CrMn2Te3 (C2/m)

The starting structure is that of MnTe (P6_3/mmc), with 1/3 of the Mn replaced by Cr in one ordered arrangement.

Our DFT code relaxed the cell in PBEsol, with our DFT code's soft PAW datasets, plane waves to 420 eV, Gaussian smearing of 0.1 eV. That geometry also served for the hybrid HSE06 (our DFT code). A copy was also relaxed with the machine-learned potential MACE-MPA-0.

Computing times, on virtual CPUs of a shared Intel Xeon (Granite Rapids) server
Method | k-points | One run
PBEsol (our DFT code) | 8×5×3 | 97 s on 8 CPUs
r2SCAN (our DFT code) | 8×5×3 | 82 s on 8 CPUs
HSE06 (our DFT code) | 5×3×2 | 17 min on 8 CPUs
MACE-MPA-0 | n/a | under 1 s on 1 CPU
One run is the wall time to compute the 12-atom cell from scratch, at fixed geometry with those k-points, plus any analysis of its bands, orbitals and charges, which differs between methods.

The formation energy's elemental references include antiferromagnetic fcc Mn. Bulk CrMn2Te3 was computed with one antiparallel order, which can lower its symmetry. At its relaxed geometry under PBEsol, the parallel order ends about 85 meV per magnetic atom higher, and no other order was tried.

Property | Method and value
Formation energy (eV/atom) | PBEsol gives −0.008, MACE-MPA-0 gives −0.118
Spin moment per atom (μB) | PBEsol gives 0.11, HSE06 gives 0.17
Volume per atom (Å³) | PBEsol gives 20.99, MACE-MPA-0 gives 23.62
Bulk modulus (GPa) | MACE-MPA-0 gives 42

It has no band gap in PBEsol, and the states at the Fermi level are mainly Mn d, Cr d and Te p. WC in the program Quantum ESPRESSO disagrees on the spin moment per atom, giving 0.69 μB.

At 0 K, MACE-MPA-0 finds no imaginary vibration in a supercell of 48 atoms.

The crystal is monoclinic (C2/m). Its primitive cell in POSCAR format:
CrMn2Te3
1.0
0 3.9813 0
0.001 0 6.1202
10.3362 1.9907 0.0017
Cr Mn Te
2 4 6
Direct
0.3339 0.4987 0.3322
0.6661 0.5013 0.6678
0.3323 0.0007 0.3354
0 0 0
0 0.5 0
0.6677 0.9993 0.6646
0.4438 0.7497 0.1124
0.8883 0.2522 0.2235
0.1117 0.7478 0.7765
0.5562 0.2503 0.8876
0.7778 0.7418 0.4444
0.2222 0.2582 0.5556